CsRbLi2SiO4 (P-1)

CsRbLi2SiO4 was built from Rb2Li2SiO4 (P-1) by replacing 50% of the Rb by Cs in an ordered pattern.

How was it computed?
We optimised the atoms and lattice with plane-wave r2SCAN in VASP, keeping the symmetry. We then ran the hybrid HSE06 (VASP) on the result. For comparison we relaxed it with PBEsol (VASP).

Computing times, on virtual CPUs of a shared Intel Xeon server
Method | k-points | One run
r2SCAN (VASP) | 4×4×3 | 6.4 min on 2 CPUs
PBEsol (VASP) | 4×4×3 | 6.4 min on 1 CPU
MS-PBEl (VASP) | 4×4×3 | 12 min on 1 CPU
mBJ (VASP) | 4×4×3 | 10 min on 1 CPU
PBE0 (VASP) | 2×2×2 | 3.3 min on 8 CPUs
HSE06 (VASP) | 2×2×2 | 2.8 min on 8 CPUs
One run is the wall time to compute the 18-atom cell from scratch, at fixed geometry with those k-points, plus any analysis of its bands, orbitals and charges, which differs between methods.

Where are the atoms?
data_CsRbLi2SiO4
_symmetry_space_group_name_H-M 'P-1'
_symmetry_Int_Tables_number 2
_cell_length_a 5.527
_cell_length_b 5.737
_cell_length_c 8.811
_cell_angle_alpha 83.2
_cell_angle_beta 75.04
_cell_angle_gamma 86.56
loop_
_atom_site_label
_atom_site_fract_x
_atom_site_fract_y
_atom_site_fract_z
Li1 0.2 0.5925 0.4213
Li2 0.4303 0.1849 0.4381
O1 0.1407 0.3594 0.6104
O2 0.2285 0.2069 0.8973
O3 0.5712 0.1364 0.618
O4 0.499 0.4449 0.2839
Si1 0.3516 0.3143 0.7167
Cs1 0.029 0.1558 0.2642
Rb1 0.297 0.7255 0.0191

What is known of its stability?
At 0 K, the machine-learned potential SevenNet-0+D3(BJ) finds no imaginary vibration in a supercell of 72 atoms. Its r2SCAN energy of mixing from Rb2Li2SiO4 and Cs2Li2SiO4 in the P-1 structure is −4 meV/atom.

What does the calculation predict?
Band gap (eV): r2SCAN gives 4.98, HSE06 gives 5.90, PBEsol gives 4.26
Formation energy (eV/atom): r2SCAN gives −2.430, PBEsol gives −2.279
Volume per atom (Å³): r2SCAN gives 14.88, PBEsol gives 14.72
Harmonic-mean electron mass (m_e): r2SCAN gives 0.471, PBEsol gives 0.437

In r2SCAN the gap is indirect; the valence edge is mainly O p.